Relaxed structures: Sc3Zn2InO8

One point defect at a time was put into Sc3Zn2InO8: O vacancy (site 5 of 8); Sc vacancy (site 1 of 3); Zn vacancy (site 1 of 2). The perfect cell has 28 atoms. Its lattice was held, and the atoms relaxed.

Sc3Zn2InO8 (Cm), relaxed in PBEsol:
{"group": "Cm", "cell": {"a": 17.552, "b": 3.368, "c": 5.874, "beta": 96.18}, "sites": [["In", "2a", 0.4999, 0, 0.5005], ["O", "2a", 0.0543, 0.5, 0.8615], ["O", "2a", 0.0553, 0, 0.3437], ["O", "2a", 0.1981, 0.5, 0.5684], ["O", "2a", 0.1994, 0, 0.067], ["O", "2a", 0.3197, 0, 0.4385], ["O", "2a", 0.3204, 0.5, 0.9383], ["O", "2a", 0.44, 0.5, 0.651], ["O", "2a", 0.4403, 0, 0.1397], ["Sc", "2a", 0.32, 0.5, 0.6062], ["Sc", "2a", 0.3212, 0, 0.1063], ["Sc", "2a", 0.4973, 0.5, 0.9989], ["Zn", "2a", 0.1664, 0.5, 0.8913], ["Zn", "2a", 0.1677, 0, 0.3886]]}

A neutral O vacancy (site 5 of 8) in Sc3Zn2InO8 (Cm), 28-atom cell, relaxed in PBEsol:
27
Lattice="0 6.7369 0 0.6384 3.3685 -5.839 -8.7759 -1.6842 -0.0097" pbc="T T T"
Sc -8.083 8.422 -5.844
Sc -7.909 5.071 -5.611
O -5.149 5.061 -5.46
O -5.083 8.402 -5.545
Zn -2.334 8.399 -5.265
Zn -2.315 5.06 -5.233
O -0.387 8.402 -5.065
O -0.375 5.081 -5.029
O -7.319 1.688 -3.819
O -7.33 5.087 -3.683
Sc -5.24 1.678 -3.581
Sc -5.201 5.05 -3.506
O -3.113 1.672 -3.383
O -3.096 5.026 -3.342
In 0.112 1.805 -2.867
In 0.246 5.023 -2.889
O -5.35 3.345 -2.59
O -5.29 6.754 -2.556
Zn -2.406 3.331 -2.35
Zn -2.737 6.737 -2.282
O -0.799 6.725 -1.969
O -7.66 3.314 -0.855
O -7.677 0.053 -0.832
Sc -5.531 3.343 -0.656
Sc -5.6 0.012 -0.632
O -3.418 3.344 -0.486
O -3.491 0.011 -0.384

A neutral Sc vacancy (site 1 of 3) in Sc3Zn2InO8 (Cm), 28-atom cell, spin-polarized, relaxed in PBEsol:
27
Lattice="0 6.7369 0 0.6384 3.3685 -5.839 -8.7759 -1.6842 -0.0097" pbc="T T T"
Sc 0.609 3.367 -5.832
Sc -8.045 5.035 -5.833
O -5.108 5.053 -5.495
O -4.613 8.468 -5.493
Zn -2.304 5.06 -5.2
O -0.534 8.346 -5.189
Zn -2.552 8.424 -5.239
O -0.387 5.114 -5.061
O -7.675 1.585 -3.823
O -7.381 5.075 -3.723
Sc -5.283 5.064 -3.534
O -3.033 5.04 -3.396
O -2.438 1.706 -3.265
In -0.075 1.666 -2.973
In 0.269 5.032 -2.906
O -4.965 3.431 -2.486
O -4.898 6.717 -2.524
Zn -2.891 3.36 -2.282
Zn -2.894 6.746 -2.322
O -0.928 6.634 -1.993
O -0.894 3.443 -1.888
O -7.679 -0.073 -0.878
O -7.634 3.442 -0.839
Sc -5.606 0.008 -0.674
Sc -5.562 3.405 -0.612
O -3.372 0.075 -0.361
O -3.405 3.302 -0.348

A neutral Zn vacancy (site 1 of 2) in Sc3Zn2InO8 (Cm), 28-atom cell, spin-polarized, relaxed in PBEsol:
27
Lattice="0 6.7369 0 0.6384 3.3685 -5.839 -8.7759 -1.6842 -0.0097" pbc="T T T"
Sc -8.133 5.089 -5.821
Sc 0.589 10.068 -5.826
O -5.061 5.055 -5.481
O -4.814 8.431 -5.468
Zn -2.329 5.053 -5.172
O -0.402 5.054 -5.006
O -0.327 8.41 -5.025
O -7.283 1.692 -3.832
O -7.317 5.041 -3.804
Sc -5.245 1.687 -3.553
Sc -5.281 5.051 -3.554
O -3.104 5.048 -3.319
O -3.168 1.688 -3.026
In -8.412 3.366 -2.928
In 0.298 8.416 -2.937
O -5.365 3.378 -2.573
O -5.361 6.727 -2.583
Zn -2.649 3.397 -2.279
Zn -2.672 6.708 -2.284
O -0.721 3.386 -2.015
O -0.75 6.712 -2.021
O -7.653 -0.026 -0.836
O -7.619 3.394 -0.821
Sc -5.638 0 -0.639
Sc -5.583 3.376 -0.625
O -3.479 0.258 -0.546
O -3.456 3.121 -0.54
